Computed properties of YInGaAlN4 (Pm)

YInGaAlN4 was derived from ScGa2AlN4 (Pmm2; itself made from GaAlN2 by substitution) by replacing Sc by Y, then replacing 50% of the Ga by In in an ordered pattern.

How was it computed?
Our DFT code relaxed the cell in HSE06, with our DFT code's soft PAW datasets, plane waves to 420 eV, Gaussian smearing of 0.02 eV. That geometry also served for LDA+SOC (VASP). A copy was also relaxed with r2SCAN (our DFT code).

Computing times, on virtual CPUs of a shared AMD EPYC server
Method | k-points | One run
HSE06 (our DFT code) | 8×4×6 | 93 s on 2 CPUs
r2SCAN (our DFT code) | 8×4×6 | 54 s on 1 CPU
LDA+SOC (VASP) | 8×4×6 | not given
TPSS (VASP) | 8×4×6 | not given
MS-PBEl (VASP) | 8×4×6 | not given
HISS (our DFT code) | 5×3×4 | 63 s on 1 CPU
One run is the wall time to compute the 8-atom cell from scratch, at fixed geometry with those k-points, plus any analysis of its bands, orbitals and charges, which differs between methods. Semilocal runs correct the energies, forces and stresses of HISS (our DFT code) for a coarse k-mesh, and a single run's time leaves them out.

Where are the atoms?
data_YInGaAlN4
_symmetry_space_group_name_H-M 'Pm'
_symmetry_Int_Tables_number 6
_cell_length_a 4.535
_cell_length_b 3.373
_cell_length_c 7.035
_cell_angle_alpha 90
_cell_angle_beta 90.09
_cell_angle_gamma 90
loop_
_atom_site_label
_atom_site_fract_x
_atom_site_fract_y
_atom_site_fract_z
N1 0.7083 0 0.9798
N2 0.2852 0.5 0.2216
N3 0.8048 0 0.5149
N4 0.2276 0.5 0.7846
Al1 0.4888 0.5 0.9913
Y1 0.4917 0.5 0.5109
In1 0.9964 0 0.2277
Ga1 0.9973 0 0.7693

What is known of its stability?
At 0 K, HSE06 finds no imaginary vibration at the zone centre.

What does the calculation predict?
Band gap (eV): HSE06 gives 2.31, r2SCAN gives 1.55, LDA+SOC gives 1.18
Formation energy (eV/atom): HSE06 gives −0.782, r2SCAN gives −0.915
Volume per atom (Å³): HSE06 gives 13.45, r2SCAN gives 13.50
Harmonic-mean electron mass (m_e): r2SCAN gives 0.216

In HSE06 the gap is indirect. The hybrid HISS in our DFT code disagrees on the band gap, giving 3.07 eV. RPA@r2SCAN in the program VASP has no result, as it didn't converge within the allowed steps.